Relaxed structures: K2BF6

Films of K2BF6 with (010) faces were cut to different thicknesses. Each has the bulk's composition, and bare surfaces. Indices refer to the conventional cell of the ordered crystal (Cm). The in-plane lattice was held at the bulk's, and all atoms relaxed.

K2BF6 (Cm), relaxed in r2SCAN:
{"group": "Cm", "cell": {"a": 9.853, "b": 5.271, "c": 5.048, "beta": 91.94}, "sites": [["B", "2a", 0.1155, 0.5, 0.571], ["F", "2a", 0.0687, 0.5, 0.828], ["F", "2a", 0.2563, 0.5, 0.5608], ["F", "4b", 0.0631, 0.2805, 0.443], ["F", "4b", 0.2865, 0.1878, 0.0125], ["K", "2a", 0.0098, 0, 0.9915], ["K", "2a", 0.3063, 0, 0.5038]]}

K2BF6 (Cm), relaxed in PBEsol:
{"group": "Cm", "cell": {"a": 10.199, "b": 5.185, "c": 5.111, "beta": 90.87}, "sites": [["B", "2a", 0.111, 0.5, 0.5717], ["F", "2a", 0.0716, 0.5, 0.832], ["F", "2a", 0.2468, 0.5, 0.5467], ["F", "4b", 0.0579, 0.2765, 0.4501], ["F", "4b", 0.2951, 0.1897, 0.0091], ["K", "2a", 0.0137, 0, 0.9997], ["K", "2a", 0.3068, 0, 0.4977]]}

K2BF6 (Cm), relaxed in r2SCAN+rVV10:
{"group": "Cm", "cell": {"a": 9.645, "b": 5.286, "c": 4.944, "beta": 91.99}, "sites": [["B", "2a", 0.1176, 0.5, 0.573], ["F", "2a", 0.0697, 0.5, 0.8352], ["F", "2a", 0.2615, 0.5, 0.5611], ["F", "4b", 0.0637, 0.2809, 0.4426], ["F", "4b", 0.2836, 0.1868, 0.0108], ["K", "2a", 0.0064, 0, 0.9858], ["K", "2a", 0.306, 0, 0.504]]}

The (010) surface of K2BF6 (Cm), 5.2 Å film, relaxed in r2SCAN:
18
Lattice="5.0466 -0.0416 0 -0.2508 9.8475 0 0 0 17.9235" pbc="T T F"
F 4.958 3.341 6.562
K 2.556 2.04 6.749
F 2.475 9.145 7.183
F 0.039 1.535 7.268
F 0.544 8.281 8.075
K 4.802 5.445 8.246
B 1.928 8.409 8.222
F 2.498 7.122 8.304
F 2.32 4.161 8.476
F 2.195 9.085 9.448
F 2.623 2.198 9.62
K 4.927 0.522 9.678
B 2.054 3.485 9.702
F 0.67 3.357 9.848
F 2.601 4.222 10.74
F -0.087 6.458 10.655
K 2.431 6.964 11.175
F 4.833 8.264 11.361

The (010) surface of K2BF6 (Cm), 5.2 Å film, relaxed in PBEsol:
18
Lattice="5.1143 0.0034 0 -0.1632 10.21 0 0 0 17.9235" pbc="T T F"
F 4.891 3.484 6.616
K 2.591 2.119 6.797
F 0.048 1.653 7.285
F 2.729 9.572 7.284
F 0.734 8.61 7.931
B 2.088 8.766 8.227
F 2.704 7.501 8.331
F 2.286 4.312 8.421
K 4.805 5.499 8.37
F 2.205 9.417 9.503
K 4.887 0.394 9.553
F 2.786 2.396 9.592
B 2.17 3.661 9.696
F 0.816 3.505 9.992
F 2.81 4.467 10.64
F -0.034 6.758 10.639
K 2.509 7.224 11.127
F 4.809 8.589 11.307

The (010) surface of K2BF6 (Cm), 5.2 Å film, relaxed in r2SCAN+rVV10:
18
Lattice="4.945 -0.0453 0 -0.2545 9.6396 0 0 0 17.9235" pbc="T T F"
F -0.027 3.312 6.53
K 2.51 2.001 6.738
F 2.413 8.94 7.156
F 0.042 1.496 7.317
F 0.472 8.146 8.084
K 4.724 5.36 8.194
B 1.864 8.225 8.205
F 2.385 6.916 8.27
F 2.303 4.062 8.497
F 2.176 8.882 9.427
K 4.851 0.54 9.73
F 2.512 2.097 9.653
B 1.991 3.405 9.719
F 0.599 3.326 9.839
F -0.085 6.316 10.606
F 2.541 4.12 10.768
K 2.383 6.821 11.185
F -0.154 8.131 11.394

The (010) surface of K2BF6 (Cm), 7.8 Å film, relaxed in r2SCAN:
27
Lattice="5.0466 -0.0416 0 -0.2508 9.8475 0 0 0 20.523" pbc="T T F"
F 2.549 9.021 6.313
F 0.067 3.109 6.86
F 0.538 8.144 6.952
K 2.546 1.799 7.313
B 1.873 8.327 7.29
F 2.44 7.038 7.519
K 4.819 5.514 7.628
F -0.004 1.54 8.102
F 1.976 9.067 8.515
F 2.77 4.327 9.108
F 4.802 7.419 9.304
K 0.225 0.157 10.262
F 2.071 2.467 10.262
B 2.097 3.86 10.262
F 0.812 4.419 10.262
K 2.314 7.007 10.262
F 4.802 7.419 11.219
F 2.77 4.327 11.415
F 1.976 9.067 12.008
F -0.004 1.54 12.421
K 4.819 5.514 12.895
F 2.44 7.038 13.004
K 2.546 1.799 13.21
B 1.873 8.327 13.233
F 0.538 8.144 13.571
F 0.067 3.109 13.663
F 2.549 9.021 14.21

The (010) surface of K2BF6 (Cm), 7.8 Å film, relaxed in PBEsol:
27
Lattice="5.1143 0.0034 0 -0.1632 10.21 0 0 0 20.523" pbc="T T F"
F 2.558 9.403 6.327
F 0.201 3.216 7.041
F 0.636 8.352 7.012
B 1.968 8.638 7.315
K 2.517 1.82 7.418
F 2.642 7.401 7.521
K 4.968 5.687 7.717
F 5.052 1.55 8.158
F 2.045 9.382 8.552
F 2.827 4.654 9.106
F 4.979 7.682 9.319
K 0.175 0.054 10.262
F 2.177 2.765 10.262
B 2.168 4.158 10.262
F 0.862 4.684 10.262
K 2.458 7.319 10.262
F 4.979 7.682 11.204
F 2.827 4.654 11.417
F 2.045 9.382 11.971
F 5.052 1.55 12.365
K 4.968 5.687 12.806
F 2.642 7.401 13.002
K 2.517 1.82 13.105
B 1.968 8.638 13.208
F 0.201 3.216 13.482
F 0.636 8.352 13.511
F 2.558 9.403 14.196

The (010) surface of K2BF6 (Cm), 7.8 Å film, relaxed in r2SCAN+rVV10:
27
Lattice="4.945 -0.0453 0 -0.2545 9.6396 0 0 0 20.523" pbc="T T F"
F 2.515 8.825 6.341
F 0.031 2.987 6.622
F 0.492 8.006 7.012
K 2.486 1.782 7.27
B 1.836 8.152 7.331
F 2.373 6.852 7.556
K 4.778 5.285 7.679
F -0.014 1.809 8.251
F 1.971 8.899 8.55
F 2.683 4.205 9.106
F 4.714 7.248 9.308
K 0.146 0.197 10.262
F 2.094 2.311 10.262
B 2.038 3.699 10.262
F 0.731 4.201 10.262
K 2.269 6.825 10.262
F 4.714 7.248 11.215
F 2.683 4.205 11.417
F 1.971 8.899 11.973
F -0.014 1.809 12.272
K 4.778 5.285 12.844
F 2.373 6.852 12.967
B 1.836 8.152 13.192
K 2.486 1.782 13.253
F 0.492 8.006 13.512
F 0.031 2.987 13.901
F 2.515 8.825 14.182

The (010) surface of K2BF6 (Cm), 10.4 Å film, relaxed in r2SCAN:
36
Lattice="5.0466 -0.0416 0 -0.2508 9.8475 0 0 0 23.1225" pbc="T T F"
F -0.03 3.632 6.122
K 2.602 2.266 6.341
F 0.079 1.73 6.81
F 2.702 9.361 7.043
F 0.662 8.45 7.567
K 4.851 5.637 7.829
F 2.55 7.214 7.895
B 2.016 8.516 7.911
F 2.416 4.265 8.259
K 4.877 0.552 9.116
F 2.408 2.181 9.236
F 2.141 9.04 9.223
F 0.543 3.503 9.328
B 1.933 3.51 9.354
F -0.129 7.251 9.955
F 2.403 4.069 10.541
K 2.396 6.842 10.885
F -0.144 6.096 11.51
F -0.018 1.172 11.613
K 2.522 1.918 12.237
F 2.278 8.993 12.581
F -0.004 2.327 13.168
F 0.418 8.427 13.795
B 1.807 8.434 13.768
F 2.267 4.116 13.9
F 2.282 7.105 13.886
K 4.751 5.476 14.006
F 2.29 9.189 14.863
F 2.675 2.291 15.228
B 2.141 3.593 15.212
K 4.976 0.713 15.293
F 0.787 3.527 15.555
F 2.827 4.438 16.08
F -0.046 6.654 16.312
K 2.477 7.189 16.781
F -0.156 8.556 17.001

The (010) surface of K2BF6 (Cm), 10.4 Å film, relaxed in PBEsol:
36
Lattice="5.1143 0.0034 0 -0.1632 10.21 0 0 0 23.1225" pbc="T T F"
F 4.926 3.945 5.996
K 2.554 2.597 6.179
F -0.006 1.968 6.515
F 2.701 9.902 7.11
F 2.803 7.61 7.477
K 4.904 5.883 7.746
F 0.847 8.746 7.842
B 2.251 8.832 7.903
F 2.429 4.513 8.204
K 4.902 0.797 8.764
F 2.437 2.356 9.036
F 0.554 3.655 9.202
B 1.947 3.678 9.249
F 2.646 9.082 9.242
F -0.021 6.972 10.114
F 2.407 4.153 10.478
K 2.518 6.994 11.047
F 0.001 1.137 11.277
F -0.081 6.242 11.846
K 2.599 1.889 12.075
F 2.326 9.258 12.645
F 0.06 1.867 13.009
F 2.728 3.977 13.88
F 0.473 8.76 13.92
B 1.866 8.783 13.874
F 2.356 7.461 14.087
K 4.821 5.902 14.358
F 2.348 9.618 14.919
B 2.333 3.727 15.219
F 0.928 3.641 15.281
K 4.986 0.778 15.377
F 2.885 2.505 15.645
F 2.782 4.797 16.013
F -0.087 7.073 16.608
K 2.472 7.702 16.944
F 4.845 9.05 17.127
